Relaxed structures: SrMoO3

In SrMoO3, every O atom was replaced by S or Se. Each began in the structure of SrMoO3, and the atoms and the lattice relaxed within its symmetry.

SrMoO3 (Pm-3m), unstable to distortion according to a learned potential, relaxed in r2SCAN (our DFT code):
{"group": "Pm-3m", "cell": {"a": 3.972}, "sites": [["Mo", "1b", 0.5, 0.5, 0.5], ["O", "3c", 0, 0.5, 0.5], ["Sr", "1a", 0, 0, 0]]}

SrMoO3 (Pm-3m), unstable to distortion according to a learned potential, relaxed in AM05 (VASP):
{"group": "Pm-3m", "cell": {"a": 3.952}, "sites": [["Mo", "1b", 0.5, 0.5, 0.5], ["O", "3c", 0, 0.5, 0.5], ["Sr", "1a", 0, 0, 0]]}

SrMoO3 (Pm-3m), unstable to distortion according to a learned potential, relaxed in rMS-RPBEl (VASP):
{"group": "Pm-3m", "cell": {"a": 4.005}, "sites": [["Mo", "1b", 0.5, 0.5, 0.5], ["O", "3c", 0, 0.5, 0.5], ["Sr", "1a", 0, 0, 0]]}

SrMoO3 (Pm-3m), unstable to distortion according to a learned potential, relaxed in HSE06 (our DFT code):
{"group": "Pm-3m", "cell": {"a": 3.951}, "sites": [["Mo", "1b", 0.5, 0.5, 0.5], ["O", "3c", 0, 0.5, 0.5], ["Sr", "1a", 0, 0, 0]]}

SrMoS3 (Pm-3m), unstable to distortion according to a learned potential, relaxed in PBEsol (our DFT code):
{"group": "Pm-3m", "cell": {"a": 4.706}, "sites": [["Mo", "1b", 0.5, 0.5, 0.5], ["S", "3c", 0, 0.5, 0.5], ["Sr", "1a", 0, 0, 0]]}

SrMoS3 (Pm-3m), unstable to distortion according to a learned potential, relaxed in AM05 (VASP):
{"group": "Pm-3m", "cell": {"a": 4.708}, "sites": [["Mo", "1b", 0.5, 0.5, 0.5], ["S", "3c", 0, 0.5, 0.5], ["Sr", "1a", 0, 0, 0]]}

SrMoS3 (Pm-3m), unstable to distortion according to a learned potential, relaxed in rMS-RPBEl (VASP):
{"group": "Pm-3m", "cell": {"a": 4.78}, "sites": [["Mo", "1b", 0.5, 0.5, 0.5], ["S", "3c", 0, 0.5, 0.5], ["Sr", "1a", 0, 0, 0]]}

SrMoS3 (Pm-3m), unstable to distortion according to a learned potential, relaxed in HSE06 (our DFT code):
{"group": "Pm-3m", "cell": {"a": 4.728}, "sites": [["Mo", "1b", 0.5, 0.5, 0.5], ["S", "3c", 0, 0.5, 0.5], ["Sr", "1a", 0, 0, 0]]}

SrMoSe3 (Pm-3m), unstable to distortion according to a learned potential, relaxed in PBEsol (our DFT code):
{"group": "Pm-3m", "cell": {"a": 4.953}, "sites": [["Mo", "1b", 0.5, 0.5, 0.5], ["Se", "3c", 0, 0.5, 0.5], ["Sr", "1a", 0, 0, 0]]}

SrMoSe3 (Pm-3m), unstable to distortion according to a learned potential, relaxed in AM05 (VASP):
{"group": "Pm-3m", "cell": {"a": 4.959}, "sites": [["Mo", "1b", 0.5, 0.5, 0.5], ["Se", "3c", 0, 0.5, 0.5], ["Sr", "1a", 0, 0, 0]]}

SrMoSe3 (Pm-3m), unstable to distortion according to a learned potential, relaxed in rMS-RPBEl (VASP):
{"group": "Pm-3m", "cell": {"a": 5.026}, "sites": [["Mo", "1b", 0.5, 0.5, 0.5], ["Se", "3c", 0, 0.5, 0.5], ["Sr", "1a", 0, 0, 0]]}

SrMoSe3 (Pm-3m), unstable to distortion according to a learned potential, relaxed in HSE06 (our DFT code):
{"group": "Pm-3m", "cell": {"a": 4.977}, "sites": [["Mo", "1b", 0.5, 0.5, 0.5], ["Se", "3c", 0, 0.5, 0.5], ["Sr", "1a", 0, 0, 0]]}
